Relaxed structures: TlInTe2

The amount of Pb in TlInTe2 was varied, by putting it in place of one In atom in cells of 32 and 16 atoms. In each cell the atoms and the lattice relaxed.

Pb substituting for In in TlInTe2 (I4/mcm), 12.5% Pb, relaxed in r2SCAN (VASP):
{"group": "I-4m2", "cell": {"a": 12.231, "c": 14.666}, "sites": [["In", "2a", 0, 0, 0], ["In", "2b", 0, 0, 0.5], ["In", "2c", 0, 0.5, 0.25], ["In", "4e", 0, 0, 0.2495], ["In", "4f", 0, 0.5, 0.0024], ["Pb", "2d", 0, 0.5, 0.75], ["Te", "8i", 0, 0.1768, 0.375], ["Te", "8i", 0, 0.1774, 0.8751], ["Te", "8i", 0, 0.3151, 0.614], ["Te", "8i", 0, 0.322, 0.1265], ["Tl", "8g", 0.2497, 0.2497, 0], ["Tl", "8h", 0.2486, 0.2514, 0.25]]}

Pb substituting for In in TlInTe2 (I4/mcm), 12.5% Pb, relaxed in PBEsol (VASP):
{"group": "I-4m2", "cell": {"a": 11.847, "c": 14.388}, "sites": [["In", "2a", 0, 0, 0], ["In", "2b", 0, 0, 0.5], ["In", "2c", 0, 0.5, 0.25], ["In", "4e", 0, 0, 0.2493], ["In", "4f", 0, 0.5, 0.0017], ["Pb", "2d", 0, 0.5, 0.75], ["Te", "8i", 0, 0.1846, 0.3751], ["Te", "8i", 0, 0.1854, 0.8755], ["Te", "8i", 0, 0.3068, 0.6141], ["Te", "8i", 0, 0.3143, 0.1262], ["Tl", "8g", 0.2488, 0.2488, 0], ["Tl", "8h", 0.2499, 0.2501, 0.75]]}

Pb substituting for In in TlInTe2 (I4/mcm), 12.5% Pb, relaxed in LDA (CP2K):
{"group": "I-4m2", "cell": {"a": 11.78, "c": 14.286}, "sites": [["In", "2a", 0, 0, 0], ["In", "2b", 0, 0, 0.5], ["In", "2c", 0, 0.5, 0.25], ["In", "4e", 0, 0, 0.2492], ["In", "4f", 0, 0.5, 0.0015], ["Pb", "2d", 0, 0.5, 0.75], ["Te", "8i", 0, 0.1847, 0.375], ["Te", "8i", 0, 0.1855, 0.8755], ["Te", "8i", 0, 0.3079, 0.6159], ["Te", "8i", 0, 0.3144, 0.1259], ["Tl", "8g", 0.2488, 0.2488, 0], ["Tl", "8h", 0.2497, 0.2503, 0.75]]}

Pb substituting for In in TlInTe2 (I4/mcm), 25% Pb, relaxed in r2SCAN (VASP):
{"group": "P-42m", "cell": {"a": 8.637, "c": 7.374}, "sites": [["In", "1a", 0, 0, 0], ["In", "1b", 0.5, 0.5, 0.5], ["In", "1d", 0.5, 0.5, 0], ["Pb", "1c", 0, 0, 0.5], ["Te", "4n", 0.1858, 0.1858, 0.2308], ["Te", "4n", 0.3228, 0.3228, 0.7495], ["Tl", "2e", 0, 0.5, 0], ["Tl", "2f", 0, 0.5, 0.5]]}

Pb substituting for In in TlInTe2 (I4/mcm), 25% Pb, relaxed in PBEsol (VASP):
{"group": "P-42m", "cell": {"a": 8.361, "c": 7.231}, "sites": [["In", "1a", 0, 0, 0], ["In", "1b", 0.5, 0.5, 0.5], ["In", "1d", 0.5, 0.5, 0], ["Pb", "1c", 0, 0, 0.5], ["Te", "4n", 0.1941, 0.1941, 0.2306], ["Te", "4n", 0.3147, 0.3147, 0.7498], ["Tl", "2e", 0, 0.5, 0], ["Tl", "2f", 0, 0.5, 0.5]]}

Pb substituting for In in TlInTe2 (I4/mcm), 25% Pb, relaxed in LDA (CP2K):
{"group": "P-42m", "cell": {"a": 8.314, "c": 7.174}, "sites": [["In", "1a", 0, 0, 0], ["In", "1b", 0.5, 0.5, 0.5], ["In", "1d", 0.5, 0.5, 0], ["Pb", "1c", 0, 0, 0.5], ["Te", "4n", 0.1929, 0.1929, 0.2334], ["Te", "4n", 0.3145, 0.3145, 0.7498], ["Tl", "2e", 0, 0.5, 0], ["Tl", "2f", 0, 0.5, 0.5]]}
